In2Au2Sn (P21/m)

The starting structure is a calculated one from the Alexandria database (agm005930099).

Method
The geometry is from r2SCAN (our DFT code, 500 eV cutoff) under symmetry constraints. Values from PBEsol (our DFT code) and the machine-learned potential PET-OMAD-S follow a separate relaxation.

Computing times, on virtual CPUs of a shared AMD EPYC server
Method | k-points | One run
r2SCAN (our DFT code) | 7×7×3 | 84 s on 1 CPU
r2SCAN (VASP) | 7×7×3 | not given
PBEsol (our DFT code) | 7×7×3 | 79 s on 1 CPU
r2SCAN+SOC (our DFT code) | 7×7×3 | 69 s on 4 CPUs
HSE06 (our DFT code) | 7×7×3 | 86 s on 8 CPUs
HISS+SOC (our DFT code) | 7×7×3 | 4 min on 16 CPUs
PET-OMAD-S | n/a | under 1 s on 1 CPU
One run is the wall time to compute the 10-atom cell from scratch, at fixed geometry with those k-points, plus any analysis of its bands, orbitals and charges, which differs between methods.

The relaxed crystal lies within 0.1 Å of the higher symmetry Cmcm. In a test of crystals so near a higher symmetry, about one in twenty had stopped over 1 meV per atom short of its minimum. The density of states is a broadened average over interpolated bands, and can be 20% or more from the value at the Fermi level itself.

Structure
{"space_group": "P21/m (No. 11)", "abc_angstrom": [4.75, 4.763, 11.007], "angles": [90, 102.29, 90], "sites": [["In", "2e", 0.2487, 0.25, 0.5007], ["In", "2e", 0.1026, 0.25, 0.2015], ["Sn", "2e", 0.4009, 0.25, 0.8015], ["Au", "2e", 0.0359, 0.75, 0.0697], ["Au", "2e", 0.6768, 0.25, 0.3536]]}

Stability
At 0 K, PBEsol finds no imaginary vibration at the zone centre.

Properties
Formation energy (eV/atom): r2SCAN gives −0.215, PBEsol gives −0.199, PET-OMAD-S gives −0.185
Volume per atom (Å³): r2SCAN gives 24.33, PBEsol gives 23.90, PET-OMAD-S gives 23.85
Bulk modulus (GPa): PBEsol gives 75, PET-OMAD-S gives 70
Density of states at E_F (states/eV per atom): r2SCAN gives 0.32, PBEsol gives 0.33
Highest phonon at Γ (cm⁻¹): PBEsol gives 166, PET-OMAD-S gives 162

It has no band gap in r2SCAN. It has none in HSE06 or HISS+SOC either.